Relaxed structures: Ba8Au2AgP

One point defect at a time was put into Ba8Au2AgP: Au vacancy; N interstitial. The perfect cell has 24 atoms. Its lattice was held, and the atoms relaxed.

Ba8Au2AgP (P2/m), relaxed in PBEsol:
{"group": "P2/m", "cell": {"a": 7.539, "b": 9.399, "c": 7.797, "beta": 90.31}, "sites": [["Ag", "1a", 0, 0, 0], ["Au", "2l", 0.5, 0.256, 0.5], ["Ba", "2m", 0.2754, 0, 0.3328], ["Ba", "2n", 0.2619, 0.5, 0.3141], ["Ba", "4o", 0.2271, 0.2599, 0.8241], ["P", "1b", 0, 0.5, 0]]}

A neutral Au vacancy in Ba8Au2AgP (P2/m), 24-atom cell, relaxed in PBEsol:
23
Lattice="-7.5026 0 -7.7916 7.5757 0 -7.8018 -7.5391 -9.3987 0.0051" pbc="T T T"
Ba -1.668 -2.468 -14.244
Ba -5.539 -4.68 -13.17
Ba 2.082 -0.031 -13.017
Au -3.715 -2.435 -11.693
Ba -2.011 -0.008 -10.403
Ba -1.891 -4.68 -10.215
Ba 1.771 -2.409 -9.162
Ba -5.788 -6.94 -9.143
Ba -5.762 -2.468 -9.142
Ag -7.503 -9.36 -7.792
P -7.503 -4.748 -7.792
P 0.037 -4.678 -7.797
Ag -7.503 -0.028 -7.792
Ba -1.692 -6.95 -6.449
Ba -9.218 -6.94 -6.44
Ba -1.698 -2.409 -6.432
Ba -5.535 -4.701 -5.326
Ba 2.084 -0.008 -5.191
Au -3.751 -7.005 -3.896
Au -3.751 -2.367 -3.896
Ba -2.009 -0.031 -2.576
Ba -1.968 -4.701 -2.465
Ba -5.811 -6.95 -1.342

A neutral N interstitial in Ba8Au2AgP (P2/m), 24-atom cell, relaxed in PBEsol:
{"group": "C2", "cell": {"a": 15.078, "b": 18.797, "c": 10.817, "beta": 133.88}, "sites": [["Ag", "4c", 0.2428, 0.2576, 0.9923], ["Au", "4c", 0.2382, 0.8831, 0.4891], ["Au", "4c", 0.2468, 0.6291, 0.4962], ["Ba", "4c", 0.0392, 0.3948, 0.7461], ["Ba", "4c", 0.0451, 0.1282, 0.811], ["Ba", "4c", 0.0526, 0.6261, 0.8148], ["Ba", "4c", 0.0554, 0.8857, 0.8223], ["Ba", "4c", 0.208, 0.5063, 0.6702], ["Ba", "4c", 0.2284, 0.0055, 0.6919], ["Ba", "4c", 0.2324, 0.758, 0.6797], ["Ba", "4c", 0.2445, 0.2537, 0.6902], ["N", "2b", 0, 0.4527, 0.5], ["P", "4c", 0.2444, 0.0096, 0.9912]]}
